Crystal record: K4ZnBiAs (R3m)

K4ZnBiAs was modelled from K4ZnPAs (R3m; itself made from K4ZnP2 by substitution) by replacing P by Bi.

PBE: plane-wave DFT (our DFT code), gave the structure
HSE06@PBE: hybrid DFT (GPAW), at the PBE geometry
PET-OMAD-S: machine-learned potential, relaxed for itself
r2SCAN: meta-GGA DFT (GPAW), at the PBE geometry

Computing times, on virtual CPUs of a shared Intel Xeon (Granite Rapids) server
Method | k-points | One run
PBE (our DFT code) | 5×5×5 | not given
r2SCAN (GPAW) | 5×5×5 | 19 min on 8 CPUs
HSE06@PBE (GPAW) | 3×3×3 | 6.4 min on 2 CPUs
PET-OMAD-S | n/a | under 1 s on 1 CPU
One run is the wall time to compute the 7-atom cell from scratch, at fixed geometry with those k-points, plus any analysis of its bands, orbitals and charges, which differs between methods.

Spin-orbit coupling is left out of the properties listed below, though the crystal holds Bi.

The crystal is trigonal (R3m). Its primitive cell in extended XYZ format, in Å:
7
Lattice="2.9866 5.173 0 -2.9866 5.173 0 0 -3.4487 9.4718" pbc="T T T"
Bi 0 0 2.446
K 0 0 6.067
K 0 6.897 3.664
K 0 3.449 1.355
K 0 3.449 8.022
Zn 0 6.897 9.324
As 0 6.897 7.009

Property | Method and value
Band gap (eV) | PBE gives 0.50, HSE06@PBE gives 0.97, r2SCAN gives 0.85
Formation energy (eV/atom) | PBE gives −0.410, PET-OMAD-S gives −0.378
Volume per atom (Å³) | PBE gives 41.81, PET-OMAD-S gives 39.47
Bulk modulus (GPa) | PBE gives 13, PET-OMAD-S gives 13
Harmonic-mean electron mass (m_e) | PBE gives 0.199
Shear modulus (GPa) | PBE gives 6, PET-OMAD-S gives 3
Highest TO phonon at Γ (cm⁻¹) | PBE gives 286, PET-OMAD-S gives 301

In PBE the gap is nearly direct; the valence edge is mainly Bi p and As p.

At 0 K, PBE finds no imaginary vibration at the zone centre.